Relaxed structures: YBa2Cu3O7

The amount of Cl in YBa2Cu3O7 was varied, by putting it in place of one O atom (site 3 of 4) in cells of 26 and 13 atoms. In each cell the atoms and the lattice relaxed.

YBa2Cu3O7 (Pmmm), relaxed in r2SCAN (VASP):
{"group": "Pmmm", "cell": {"a": 3.813, "b": 3.883, "c": 11.626}, "sites": [["Ba", "2t", 0.5, 0.5, 0.1817], ["Cu", "1a", 0, 0, 0], ["Cu", "2q", 0, 0, 0.3529], ["O", "1e", 0, 0.5, 0], ["O", "2q", 0, 0, 0.1601], ["O", "2r", 0, 0.5, 0.3774], ["O", "2s", 0.5, 0, 0.3785], ["Y", "1h", 0.5, 0.5, 0.5]]}

Cl substituting for O (site 3 of 4) in YBa2Cu3O7 (Pmmm), 7.14% Cl, relaxed in r2SCAN (VASP):
26
Lattice="-3.8018 3.8963 0 -3.8018 -3.8963 0 3.8018 0 13.2559" pbc="T T T"
O -3.802 -1.948 0.36
Cu -3.802 -0.01 0.396
Cu 0 0.01 0.396
O -3.802 1.948 0.366
O -3.802 -0.018 2.26
O 0 0.018 2.26
Ba -1.882 -1.948 2.486
Ba -1.92 1.948 2.486
Cu -3.802 -0.037 4.512
Cu 0 0.037 4.512
O -5.703 0 4.706
O -1.901 0 4.706
O -3.802 1.948 4.767
O -3.802 -1.948 5.093
Y -1.791 -1.948 6.172
Y -2.011 1.948 6.172
O -1.901 0 7.49
O 1.901 0 7.49
O 0 -1.948 7.612
Cu 0 -0.1 7.934
Cu -3.802 0.1 7.934
Cl 0 1.948 8.978
Ba -1.904 -1.948 11.571
Ba -1.898 1.948 11.571
O -3.802 0.007 11.791
O 0 -0.007 11.791

Cl substituting for O (site 3 of 4) in YBa2Cu3O7 (Pmmm), 7.14% Cl, relaxed in PBEsol (Quantum ESPRESSO):
26
Lattice="-3.7818 3.8775 0 -3.7818 -3.8775 0 3.7818 0 13.1483" pbc="T T T"
O -3.782 -1.939 0.346
Cu -3.782 -0.009 0.392
Cu 0 0.009 0.392
O -3.782 1.939 0.36
O -3.782 -0.019 2.249
O 0 0.019 2.249
Ba -1.872 -1.939 2.468
Ba -1.909 1.939 2.468
Cu -3.782 -0.039 4.471
Cu 0 0.039 4.471
O -5.673 0 4.679
O -1.891 0 4.679
O -3.782 1.939 4.723
O -3.782 -1.939 5.038
Y -1.778 -1.939 6.126
Y -2.004 1.939 6.126
O -1.891 0 7.438
O 1.891 0 7.438
O 0 -1.939 7.556
Cu 0 -0.086 7.863
Cu -3.782 0.086 7.863
Cl 0 1.939 8.907
Ba -1.895 -1.939 11.478
Ba -1.887 1.939 11.478
O -3.782 0.005 11.688
O 0 -0.005 11.688

Cl substituting for O (site 3 of 4) in YBa2Cu3O7 (Pmmm), 14.3% Cl, relaxed in r2SCAN (VASP):
13
Lattice="3.8047 0 0 0 3.8511 0 0 0 13.8383" pbc="T T T"
Cu 0 0 0.476
O 0 1.926 0.457
O 0 0 2.351
Ba 1.902 1.926 2.539
Cu 0 0 4.561
O 1.902 0 4.705
O 0 1.926 5.135
Y 1.902 1.926 6.267
O 1.902 0 7.477
Cu 0 0 8.078
Cl 0 1.926 9.469
Ba 1.902 1.926 12.121
O 0 0 12.475

Cl substituting for O (site 3 of 4) in YBa2Cu3O7 (Pmmm), 14.3% Cl, relaxed in PBEsol (Quantum ESPRESSO):
13
Lattice="3.7806 0 0 0 3.8406 0 0 0 13.6534" pbc="T T T"
O 0 1.92 0.434
Cu 0 0 0.459
O 0 0 2.328
Ba 1.89 1.92 2.505
Cu 0 0 4.498
O 1.89 0 4.665
O 0 1.92 5.065
Y 1.89 1.92 6.204
O 1.89 0 7.404
Cu 0 0 7.978
Cl 0 1.92 9.324
Ba 1.89 1.92 11.952
O 0 0 12.278
